Trigonal La2CN2O2 from first principles

This crystal was built from Y2CN2O2 (P-3m1) by replacing Y by La.

The geometry is from r2SCAN (our DFT code, 500 eV cutoff) under symmetry constraints. Single-point runs followed with the hybrid HSE06 (VASP). Values from PBEsol (Quantum ESPRESSO) follow a separate relaxation.

Computing times, on virtual CPUs of a shared AMD EPYC server
Method | k-points | One run
r2SCAN (our DFT code) | 8×8×3 | 11 s on 1 CPU
r2SCAN (VASP) | 8×8×3 | not given
PBEsol (Quantum ESPRESSO) | 8×8×3 | not given
MS2 (GPAW) | 8×8×3 | not given
DD-PBE0 (VASP) | 4×4×2 | not given
HSE06 (VASP) | 4×4×2 | not given
HSE06+BSE (VASP) | 8×8×3 | not given
One run is the wall time to compute the 7-atom cell from scratch, at fixed geometry with those k-points, plus any analysis of its bands, orbitals and charges, which differs between methods. One run of DD-PBE0 (VASP) leaves out the run for its permittivity. The time of a method with +BSE in its name includes its semilocal bands and screening, but not the run whose gap it borrows.

The formation energy's elemental references include diamond-cubic C. For the thermal conductivity, force constants were fitted to randomly displaced supercells, with k-meshes of their own, for the phonons' Boltzmann equation with three-phonon, four-phonon and isotope scattering. The crystal is perfect, ordered and at its 0 K volume, and conduction and scattering by electrons are left out. With r2SCAN or PBEsol, half of about 90 measured crystals came within a fifth and nine in ten within a factor of 2, not counting the softest and most anharmonic, for which no value is given. Heat that tunnels between modes is added, by Wigner's formula. A learned potential lacks long-range dipole forces, and is typically 10 to 25% from DFT.

Method | Band gap (eV) | Formation energy (eV/atom) | Volume per atom (Å³) | Mean lattice thermal conductivity at 300 K (W/(m K))
r2SCAN | 4.07 | −2.346 | 16.63 | 7.76
HSE06 | 5.08 | n/a | n/a | n/a
PBEsol | 3.73 | −2.191 | 16.24 | 8.57

In r2SCAN the gap is indirect; the valence edge is mainly N p and O p; the conduction edge is mainly La d and La f.

A sample of this composition has been made, with a cell that fits I4/mmm (quoted by Srinivasan, 2004).

At 0 K, r2SCAN finds no imaginary vibration at the zone centre.

The crystal is trigonal (P-3m1). Its primitive cell in extended XYZ format, in Å:
7
Lattice="3.999 0 0 -1.9995 3.4633 0 0 0 8.4038" pbc="T T T"
C 0 0 0
N 0 0 1.229
N 0 0 7.175
O 0 2.309 5.071
O 2 1.154 3.333
La 0 2.309 2.667
La 2 1.154 5.737